Relaxed structures: Ti3NbAl2N2

In Ti3NbAl2N2, one Ti atom in 12 (site 1 of 3) was replaced by Mn, Sn or Bi. All runs used one cell of 32 atoms, in which the atoms and the lattice relaxed.

Mn substituting for Ti (site 1 of 3) in Ti3NbAl2N2 (P3m1), 1 in 12, spin-polarized, relaxed in r2SCAN:
{"group": "P3m1", "cell": {"a": 5.966, "c": 13.78}, "sites": [["Al", "1a", 0, 0, 0.6552], ["Al", "1c", "2/3", "1/3", 0.1607], ["Al", "3d", 0.0014, 0.5007, 0.6551], ["Al", "3d", 0.1667, 0.3334, 0.1613], ["Mn", "1a", 0, 0, 0.0084], ["N", "1b", "1/3", "2/3", 0.4083], ["N", "1b", "1/3", "2/3", 0.9177], ["N", "3d", 0.3338, 0.1669, 0.4077], ["N", "3d", 0.3351, 0.1676, 0.9182], ["Nb", "1c", "2/3", "1/3", 0.8178], ["Nb", "3d", 0.166, 0.332, 0.8207], ["Ti", "1a", 0, 0, 0.3243], ["Ti", "1c", "2/3", "1/3", 0.4927], ["Ti", "3d", 0.0002, 0.5001, 0.3233], ["Ti", "3d", 0.1667, 0.3335, 0.4928], ["Ti", "3d", 0.5008, 0.0016, 0.9979]]}

Mn substituting for Ti (site 1 of 3) in Ti3NbAl2N2 (P3m1), 1 in 12, spin-polarized, relaxed in PBEsol:
{"group": "P3m1", "cell": {"a": 5.927, "c": 13.656}, "sites": [["Al", "1a", 0, 0, 0.6555], ["Al", "1c", "2/3", "1/3", 0.1611], ["Al", "3d", 0.0004, 0.5002, 0.6556], ["Al", "3d", 0.1642, 0.3284, 0.1595], ["Mn", "1a", 0, 0, 0.0042], ["N", "1b", "1/3", "2/3", 0.4079], ["N", "1b", "1/3", "2/3", 0.9174], ["N", "3d", 0.3306, 0.1653, 0.9196], ["N", "3d", 0.3341, 0.167, 0.4075], ["Nb", "1c", "2/3", "1/3", 0.8201], ["Nb", "3d", 0.166, 0.3321, 0.8221], ["Ti", "1a", 0, 0, 0.3246], ["Ti", "1c", "2/3", "1/3", 0.4922], ["Ti", "3d", 0.0002, 0.5001, 0.3227], ["Ti", "3d", 0.1668, 0.3336, 0.4924], ["Ti", "3d", 0.5006, 0.0012, 0.9983]]}

Sn substituting for Ti (site 1 of 3) in Ti3NbAl2N2 (P3m1), 1 in 12, relaxed in r2SCAN:
{"group": "P3m1", "cell": {"a": 5.978, "c": 14.028}, "sites": [["Al", "1a", 0, 0, 0.6532], ["Al", "1c", "2/3", "1/3", 0.1608], ["Al", "3d", 0.0034, 0.5017, 0.6524], ["Al", "3d", 0.1823, 0.3647, 0.1728], ["N", "1b", "1/3", "2/3", 0.4105], ["N", "1b", "1/3", "2/3", 0.9125], ["N", "3d", 0.3323, 0.1662, 0.4101], ["N", "3d", 0.3403, 0.1702, 0.9073], ["Nb", "1c", "2/3", "1/3", 0.8101], ["Nb", "3d", 0.1664, 0.3328, 0.8161], ["Sn", "1a", 0, 0, 0.0416], ["Ti", "1a", 0, 0, 0.323], ["Ti", "1c", "2/3", "1/3", 0.4938], ["Ti", "3d", 0.1663, 0.3326, 0.493], ["Ti", "3d", 0.5012, 0.0025, 0.3276], ["Ti", "3d", 0.5025, 0.0049, 0.9909]]}

Sn substituting for Ti (site 1 of 3) in Ti3NbAl2N2 (P3m1), 1 in 12, relaxed in PBEsol:
{"group": "P3m1", "cell": {"a": 5.955, "c": 13.936}, "sites": [["Al", "1a", 0, 0, 0.6531], ["Al", "1c", "2/3", "1/3", 0.1606], ["Al", "3d", 0.0027, 0.5013, 0.6524], ["Al", "3d", 0.1819, 0.3638, 0.1732], ["N", "1b", "1/3", "2/3", 0.4105], ["N", "1b", "1/3", "2/3", 0.9117], ["N", "3d", 0.3322, 0.1661, 0.4103], ["N", "3d", 0.3381, 0.1691, 0.907], ["Nb", "1c", "2/3", "1/3", 0.8114], ["Nb", "3d", 0.1665, 0.3329, 0.8168], ["Sn", "1a", 0, 0, 0.0404], ["Ti", "1a", 0, 0, 0.3241], ["Ti", "1c", "2/3", "1/3", 0.4932], ["Ti", "3d", 0.1664, 0.3327, 0.4927], ["Ti", "3d", 0.5012, 0.0024, 0.3282], ["Ti", "3d", 0.5024, 0.0048, 0.9898]]}

Bi substituting for Ti (site 1 of 3) in Ti3NbAl2N2 (P3m1), 1 in 12, relaxed in r2SCAN:
{"group": "P3m1", "cell": {"a": 6.005, "c": 14.175}, "sites": [["Al", "1a", 0, 0, 0.6526], ["Al", "1c", "2/3", "1/3", 0.1626], ["Al", "3d", 0.0061, 0.5031, 0.6512], ["Al", "3d", 0.1866, 0.3733, 0.1792], ["Bi", "1a", 0, 0, 0.0491], ["N", "1b", "1/3", "2/3", 0.4123], ["N", "1b", "1/3", "2/3", 0.9089], ["N", "3d", 0.332, 0.166, 0.4126], ["N", "3d", 0.3499, 0.175, 0.9021], ["Nb", "1c", "2/3", "1/3", 0.804], ["Nb", "3d", 0.1663, 0.3325, 0.814], ["Ti", "1a", 0, 0, 0.3264], ["Ti", "1c", "2/3", "1/3", 0.4953], ["Ti", "3d", 0.1661, 0.3322, 0.4939], ["Ti", "3d", 0.5015, 0.0029, 0.3312], ["Ti", "3d", 0.5044, 0.0089, 0.9841]]}

Bi substituting for Ti (site 1 of 3) in Ti3NbAl2N2 (P3m1), 1 in 12, relaxed in PBEsol:
{"group": "P3m1", "cell": {"a": 5.979, "c": 14.085}, "sites": [["Al", "1a", 0, 0, 0.6526], ["Al", "1c", "2/3", "1/3", 0.1622], ["Al", "3d", 0.0054, 0.5027, 0.6512], ["Al", "3d", 0.1857, 0.3713, 0.1795], ["Bi", "1a", 0, 0, 0.0464], ["N", "1b", "1/3", "2/3", 0.4124], ["N", "1b", "1/3", "2/3", 0.908], ["N", "3d", 0.3319, 0.166, 0.4127], ["N", "3d", 0.3482, 0.1741, 0.9019], ["Nb", "1c", "2/3", "1/3", 0.805], ["Nb", "3d", 0.1663, 0.3326, 0.8147], ["Ti", "1a", 0, 0, 0.3276], ["Ti", "1c", "2/3", "1/3", 0.4948], ["Ti", "3d", 0.1662, 0.3324, 0.4937], ["Ti", "3d", 0.5015, 0.0029, 0.3318], ["Ti", "3d", 0.504, 0.0079, 0.9836]]}
